Relaxed structures: Fe2Ga3

Films of Fe2Ga3 with (0001) faces were cut to different thicknesses. Each has the bulk's composition, and bare surfaces. The in-plane lattice was held at the bulk's, and all atoms relaxed.

The (0001) surface of Fe2Ga3 (P-3m1), 4.9 Å film, spin-polarized, relaxed in r2SCAN:
5
Lattice="4.1586 0 0 -2.0793 3.6015 0 0 0 16.7182" pbc="T T F"
Ga 0 2.401 6.373
Fe 2.079 1.2 8.006
Ga 0 0 8.359
Fe 0 2.401 8.712
Ga 2.079 1.2 10.345

The (0001) surface of Fe2Ga3 (P-3m1), 4.9 Å film, spin-polarized, relaxed in PBEsol:
5
Lattice="4.0883 0 0 -2.0442 3.5406 0 0 0 16.7182" pbc="T T F"
Ga 0 2.36 6.382
Fe 2.044 1.18 8.007
Ga 0 0 8.359
Fe 0 2.36 8.711
Ga 2.044 1.18 10.336

The (0001) surface of Fe2Ga3 (P-3m1), 9.8 Å film, spin-polarized, relaxed in r2SCAN:
10
Lattice="4.1586 0 0 -2.0793 3.6015 0 0 0 21.599" pbc="T T F"
Ga 0 2.401 6.341
Fe 2.079 1.2 7.844
Ga 0 0 8.015
Fe 0 2.401 8.826
Ga 2.079 1.2 10.231
Ga 0 2.401 11.368
Fe 2.079 1.2 12.773
Ga 0 0 13.584
Fe 0 2.401 13.755
Ga 2.079 1.2 15.258

The (0001) surface of Fe2Ga3 (P-3m1), 9.8 Å film, spin-polarized, relaxed in PBEsol:
10
Lattice="4.0883 0 0 -2.0442 3.5406 0 0 0 21.599" pbc="T T F"
Ga 0 2.36 6.537
Fe 2.044 1.18 7.824
Ga 0 0 8.193
Fe 0 2.36 8.925
Ga 2.044 1.18 10.2
Ga 0 2.36 11.399
Fe 2.044 1.18 12.674
Ga 0 0 13.406
Fe 0 2.36 13.775
Ga 2.044 1.18 15.062

The (0001) surface of Fe2Ga3 (P-3m1), 14.6 Å film, spin-polarized, relaxed in r2SCAN:
15
Lattice="4.1586 0 0 -2.0793 3.6015 0 0 0 26.4797" pbc="T T F"
Ga 0 2.401 6.289
Fe 2.079 1.2 7.822
Ga 0 0 8
Fe 0 2.401 8.787
Ga 2.079 1.2 10.205
Ga 0 2.401 11.323
Fe 2.079 1.2 12.74
Ga 0 0 13.24
Fe 0 2.401 13.74
Ga 2.079 1.2 15.157
Ga 0 2.401 16.275
Fe 2.079 1.2 17.693
Ga 0 0 18.48
Fe 0 2.401 18.657
Ga 2.079 1.2 20.19

The (0001) surface of Fe2Ga3 (P-3m1), 14.6 Å film, spin-polarized, relaxed in PBEsol:
15
Lattice="4.0883 0 0 -2.0442 3.5406 0 0 0 26.4797" pbc="T T F"
Ga 0 2.36 6.537
Fe 2.044 1.18 7.817
Ga 0 0 8.204
Fe 0 2.36 8.921
Ga 2.044 1.18 10.201
Ga 0 2.36 11.386
Fe 2.044 1.18 12.704
Ga 0 0 13.24
Fe 0 2.36 13.776
Ga 2.044 1.18 15.093
Ga 0 2.36 16.279
Fe 2.044 1.18 17.559
Ga 0 0 18.276
Fe 0 2.36 18.662
Ga 2.044 1.18 19.943

The (0001) surface of Fe2Ga3 (P-3m1), 19.5 Å film, spin-polarized, relaxed in r2SCAN:
20
Lattice="4.1586 0 0 -2.0793 3.6015 0 0 0 31.3605" pbc="T T F"
Ga 0 2.401 6.269
Fe 2.079 1.2 7.792
Ga 0 0 7.939
Fe 0 2.401 8.767
Ga 2.079 1.2 10.171
Ga 0 2.401 11.297
Fe 2.079 1.2 12.711
Ga 0 0 13.203
Fe 0 2.401 13.715
Ga 2.079 1.2 15.123
Ga 0 2.401 16.237
Fe 2.079 1.2 17.646
Ga 0 0 18.158
Fe 0 2.401 18.649
Ga 2.079 1.2 20.063
Ga 0 2.401 21.19
Fe 2.079 1.2 22.593
Ga 0 0 23.422
Fe 0 2.401 23.569
Ga 2.079 1.2 25.091

The (0001) surface of Fe2Ga3 (P-3m1), 19.5 Å film, spin-polarized, relaxed in PBEsol:
20
Lattice="4.0883 0 0 -2.0442 3.5406 0 0 0 31.3605" pbc="T T F"
Ga 0 2.36 6.515
Fe 2.044 1.18 7.806
Ga 0 0 8.191
Fe 0 2.36 8.907
Ga 2.044 1.18 10.193
Ga 0 2.36 11.377
Fe 2.044 1.18 12.706
Ga 0 0 13.248
Fe 0 2.36 13.765
Ga 2.044 1.18 15.1
Ga 0 2.36 16.26
Fe 2.044 1.18 17.595
Ga 0 0 18.112
Fe 0 2.36 18.655
Ga 2.044 1.18 19.983
Ga 0 2.36 21.168
Fe 2.044 1.18 22.453
Ga 0 0 23.169
Fe 0 2.36 23.555
Ga 2.044 1.18 24.845
